Relaxed structures: CaAu2Ge2

One point defect at a time was put into CaAu2Ge2: Ca-on-Au antisite; H interstitial. The perfect cell has 25 atoms. Its lattice was held, and the atoms relaxed.

A neutral Ca-on-Au antisite in CaAu2Ge2 (I4/mmm), 25-atom cell, relaxed in r2SCAN:
{"group": "I-4", "cell": {"a": 9.944, "c": 10.338}, "sites": [["Au", "2c", 0, 0.5, 0.25], ["Au", "8g", 0.0825, 0.1954, 0.2453], ["Au", "8g", 0.09, 0.2161, 0.7391], ["Ca", "2a", 0, 0, 0], ["Ca", "2d", 0, 0.5, 0.75], ["Ca", "8g", 0.1041, 0.7057, 0.4869], ["Ge", "4e", 0, 0, 0.3837], ["Ge", "8g", 0.1069, 0.7187, 0.894], ["Ge", "8g", 0.1151, 0.7018, 0.1265]]}

A neutral Ca-on-Au antisite in CaAu2Ge2 (I4/mmm), 25-atom cell, relaxed in PBEsol:
{"group": "I-4", "cell": {"a": 9.895, "c": 10.263}, "sites": [["Au", "2c", 0, 0.5, 0.25], ["Au", "8g", 0.082, 0.1952, 0.2441], ["Au", "8g", 0.0902, 0.2145, 0.7404], ["Ca", "2a", 0, 0, 0], ["Ca", "2d", 0, 0.5, 0.75], ["Ca", "8g", 0.1039, 0.7054, 0.4873], ["Ge", "4e", 0, 0, 0.3829], ["Ge", "8g", 0.1076, 0.7186, 0.8928], ["Ge", "8g", 0.1166, 0.7009, 0.1272]]}

A neutral H interstitial in CaAu2Ge2 (I4/mmm), 25-atom cell, relaxed in r2SCAN:
26
Lattice="2.2235 -6.6704 -5.169 -2.2235 6.6704 -5.169 6.6704 2.2235 -5.169" pbc="T T T"
Au 4.645 2.334 -13.118
Au 6.427 0.03 -12.86
Ca 4.436 -0.011 -10.36
Ca 4.427 4.442 -10.373
H 4.919 -2.209 -9.518
Ge 6.555 -2.205 -9.24
Ge 2.062 2.215 -9.218
Ge 1.979 -2.244 -9.121
Ge 6.506 2.192 -9.122
Au 2.351 -0.006 -7.968
Au 2.326 4.437 -7.911
Au 6.779 -0.094 -7.843
Au 4.25 2.229 -7.74
Au 0.032 2.223 -7.476
Au 4.065 -2.21 -7.304
Ge 4.672 -4.503 -6.476
Ge 4.661 4.461 -6.548
Ge 0.129 -0.05 -6.374
Ge 4.585 0.065 -6.416
Ge 0.116 4.489 -6.369
Ca 6.667 2.213 -5.258
Ca 2.251 2.245 -5.175
Ca 2.111 -2.228 -5.098
Ge 4.277 0.034 -3.986
Au 0.205 2.21 -2.768
Au 2.066 -0.05 -2.564

A neutral H interstitial in CaAu2Ge2 (I4/mmm), 25-atom cell, relaxed in PBEsol:
26
Lattice="2.2125 -6.6375 -5.1316 -2.2125 6.6375 -5.1316 6.6375 2.2125 -5.1316" pbc="T T T"
Au 4.578 2.277 -12.974
Au 6.418 0.025 -12.788
Ca 4.415 -0.013 -10.27
Ca 4.399 4.417 -10.292
H 4.823 -2.199 -9.361
Ge 6.592 -2.198 -9.136
Ge 2.051 2.21 -9.122
Ge 6.492 2.184 -9.057
Ge 1.983 -2.23 -9.02
Au 6.754 -0.057 -7.764
Au 2.311 0.005 -7.81
Au 2.283 4.421 -7.786
Au 4.259 2.225 -7.737
Au 4.194 -2.209 -7.464
Au -0.026 2.225 -7.535
Ge 4.587 4.433 -6.475
Ge 4.609 -4.485 -6.417
Ge 0.118 -0.022 -6.352
Ge 4.543 0.057 -6.395
Ge 0.105 4.455 -6.315
Ca 2.168 -2.205 -5.154
Ca 6.632 2.206 -5.203
Ca 2.228 2.231 -5.145
Ge 4.269 0.019 -3.963
Au 0.168 2.19 -2.672
Au 2.082 -0.051 -2.578
